Relaxed structures: Ba4Se3S5

In Ba4Se3S5, every Ba atom was replaced by Be or Mg. Each began in the structure of Ba4Se3S5, and the atoms and the lattice relaxed within its symmetry.

Be4Se3S5 (P1), relaxed in LDA:
12
Lattice="0.0033 -3.5092 0.009 -3.5305 -0.0104 5.7913 -9.7051 0.0182 -1.0799" pbc="T T T"
S -3.614 -1.377 -0.358
Se -1.42 -1.832 -0.016
Be -5.082 -1.814 1.073
Be -1.541 -0.074 1.309
S -10.252 -0.314 1.993
S -5.253 -0.061 2.224
Se -8.017 -3.463 2.355
Se -3.104 -3.026 2.782
Be -11.597 -3.479 3.526
Be -8.167 -1.709 3.681
S -11.693 -1.713 4.676
S -9.652 -2.146 5.078

Mg4Se3S5 (P1), relaxed in LDA:
12
Lattice="0.0055 -3.8593 -0.033 -2.8323 0.0562 6.4609 -9.3161 0.0157 -1.5474" pbc="T T T"
S -5.983 -2.952 -0.82
Se -1.297 -1.2 -0.064
Mg -9.941 -3.172 0.079
Mg -5.349 -1.07 0.798
S -9.481 -1.209 1.696
S -4.854 -2.986 2.427
Se -7.415 -0.664 2.395
Se -2.747 -2.719 3.152
Mg -11.354 -0.755 3.316
Mg -6.761 -2.565 4.119
S -10.785 -2.734 4.93
S -6.207 -0.683 5.708
